Monoclinic Li3AlGa2S6 from first principles

Li3AlGa2S6 was derived from AgAlS2 (R3m) by replacing Ag by Li, then replacing 66.7% of the Al by Ga in an ordered pattern.

GPAW relaxed the cell in PBEsol, with GPAW's PBE PAW data sets, plane waves to 400 eV, Gaussian smearing of 0.02 eV. A copy was also relaxed with the hybrid HSE06 (VASP) and the machine-learned potential SevenNet-l3i5.

Computing times, on virtual CPUs of a shared Intel Xeon server
Method | k-points | One run
PBEsol (GPAW) | 5×5×4 | 79 s on 2 CPUs
HSE06 (VASP) | 3×3×3 | not given
RPA@r2SCAN (VASP) | n/a | not given
SevenNet-l3i5 | n/a | under 1 s on 1 CPU
One run is the wall time to compute the 12-atom cell from scratch, at fixed geometry with those k-points, plus any analysis of its bands, orbitals and charges, which differs between methods. Semilocal runs correct the energies, forces and stresses of HSE06 (VASP) for a coarse k-mesh, and a single run's time leaves them out. The RPA's time for a cell covers about twenty starts of its program, on the primitive cell and several k-meshes, which count as one run.

The formation energy's elemental references include the S8 molecule. The HSE06 k-mesh is coarse, which can put its gap about 0.05 eV off.

data_Li3AlGa2S6
_symmetry_space_group_name_H-M 'Cm'
_symmetry_Int_Tables_number 8
_cell_length_a 6.136
_cell_length_b 10.623
_cell_length_c 6.804
_cell_angle_alpha 90
_cell_angle_beta 107.6
_cell_angle_gamma 90
loop_
_atom_site_label
_atom_site_fract_x
_atom_site_fract_y
_atom_site_fract_z
Ga1 0.3438 0.1671 0.5302
Al1 0.8464 0 0.542
S1 0.0852 0.1646 0.7621
S2 0.5919 0 0.7618
S3 0.1079 0 0.3449
S4 0.1169 0.3366 0.342
Li1 0.9935 0 0.9797
Li2 0.4908 0.1667 0.9711

At 0 K, PBEsol finds no imaginary vibration at the zone centre. The RPA's numerical error is about 5 meV per atom in a crystal with a clear gap and 15 in one without, or at times three times that, so it doesn't resolve smaller differences. In RPA@r2SCAN (VASP), at the PBEsol geometry and so with some strain energy, this crystal's formation energy from the elements is −1.241 eV/atom, and its energy of mixing from LiAlS2 and LiGaS2 in the R3m structure is 3.4 meV/atom.

Property | PBEsol | HSE06 | SevenNet-l3i5
Band gap (eV) | 1.40 | 2.44 | n/a
Formation energy (eV/atom) | −1.021 | −1.068 | −0.968
Volume per atom (Å³) | 17.61 | 17.57 | 18.14
Bulk modulus (GPa) | 63 | n/a | 57
Shear modulus (GPa) | 15 | n/a | 12
Debye temperature from elasticity (K) | 287 | n/a | 263

In PBEsol the gap is indirect; the valence edge is mainly S p; the conduction edge is mainly Ga s and S p.